Relaxed structures: HfNbN2

The Nb and Hf atoms of HfNbN2 were arranged in different patterns on the sites that they share. All patterns used one cell of 16 atoms with 8 of these sites, and the atoms and the lattice relaxed.

HfNbN2 (P-1), relaxed in r2SCAN (VASP):
{"group": "P-1", "cell": {"a": 3.147, "b": 5.433, "c": 5.597, "alpha": 79.3, "beta": 89.99, "gamma": 73.18}, "sites": [["Hf", "2i", 0.1187, 0.7623, 0.3624], ["N", "1a", 0, 0, 0], ["N", "1f", 0.5, 0, 0.5], ["N", "2i", 0.2518, 0.4964, 0.7281], ["Nb", "2i", 0.3559, 0.2885, 0.1134]]}

HfNbN2 (P-1), relaxed in PBEsol (VASP):
{"group": "P-1", "cell": {"a": 3.13, "b": 5.402, "c": 5.522, "alpha": 79.72, "beta": 89.99, "gamma": 73.17}, "sites": [["Hf", "2i", 0.1205, 0.7591, 0.3651], ["N", "1a", 0, 0, 0], ["N", "1f", 0.5, 0, 0.5], ["N", "2i", 0.2504, 0.4991, 0.7337], ["Nb", "2i", 0.3609, 0.2785, 0.1149]]}

HfNbN2 (P2/m), relaxed in r2SCAN (VASP):
{"group": "P2/m", "cell": {"a": 3.15, "b": 3.155, "c": 4.474, "beta": 90.07}, "sites": [["Hf", "1e", 0.5, 0.5, 0], ["N", "1a", 0, 0, 0], ["N", "1h", 0.5, 0.5, 0.5], ["Nb", "1c", 0, 0, 0.5]]}

HfNbN2 (P2/m), relaxed in PBEsol (VASP):
{"group": "P2/m", "cell": {"a": 3.13, "b": 3.138, "c": 4.442, "beta": 90.12}, "sites": [["Hf", "1e", 0.5, 0.5, 0], ["N", "1a", 0, 0, 0], ["N", "1h", 0.5, 0.5, 0.5], ["Nb", "1c", 0, 0, 0.5]]}

HfNbN2 (C2), relaxed in PBEsol (VASP):
{"group": "C2", "cell": {"a": 10.845, "b": 6.323, "c": 5.418, "beta": 109.55}, "sites": [["Hf", "2a", 0, 0.3709, 0], ["Hf", "2b", 0, 0.6293, 0.5], ["Hf", "4c", 0.2456, 0.8773, 0.4838], ["N", "4c", 0.1226, 0.3806, 0.7477], ["N", "4c", 0.125, 0.6224, 0.2479], ["N", "4c", 0.1264, 0.8626, 0.7501], ["N", "4c", 0.1268, 0.1363, 0.2606], ["Nb", "2a", 0, 0.8891, 0], ["Nb", "2b", 0, 0.1191, 0.5], ["Nb", "4c", 0.2369, 0.1166, 0.9858]]}
